Relaxed structures: TiMo

A uniaxial stress strained TiMo along [010]. Positive strain is tensile. Indices refer to the conventional cell of the ordered crystal (Cmmm). On the cubic axes of the simpler crystal in which Ti and Mo aren't told apart, [010] is of the type <110>. The atoms and the rest of the lattice relaxed, so that the only stress is the imposed one.

TiMo (Cmmm), -0.8% uniaxial strain along [010], relaxed in PBE (GPAW):
{"group": "Cmmm", "cell": {"a": 3.184, "b": 4.629, "c": 4.318}, "sites": [["Mo", "2c", 0, 0.5, 0.5], ["Ti", "2a", 0, 0, 0]]}

TiMo (Cmmm), -1.6% uniaxial strain along [010], relaxed in PBE (GPAW):
{"group": "Cmmm", "cell": {"a": 3.193, "b": 4.592, "c": 4.333}, "sites": [["Mo", "2c", 0, 0.5, 0.5], ["Ti", "2a", 0, 0, 0]]}

TiMo (Cmmm), -2.4% uniaxial strain along [010], relaxed in PBE (GPAW):
{"group": "Cmmm", "cell": {"a": 3.201, "b": 4.554, "c": 4.349}, "sites": [["Mo", "2c", 0, 0.5, 0.5], ["Ti", "2a", 0, 0, 0]]}

TiMo (Cmmm), -2.4% uniaxial strain along [010], other dimensions held, relaxed in PBE (GPAW):
{"group": "Cmmm", "cell": {"a": 3.175, "b": 4.554, "c": 4.304}, "sites": [["Mo", "2c", 0, 0.5, 0.5], ["Ti", "2a", 0, 0, 0]]}
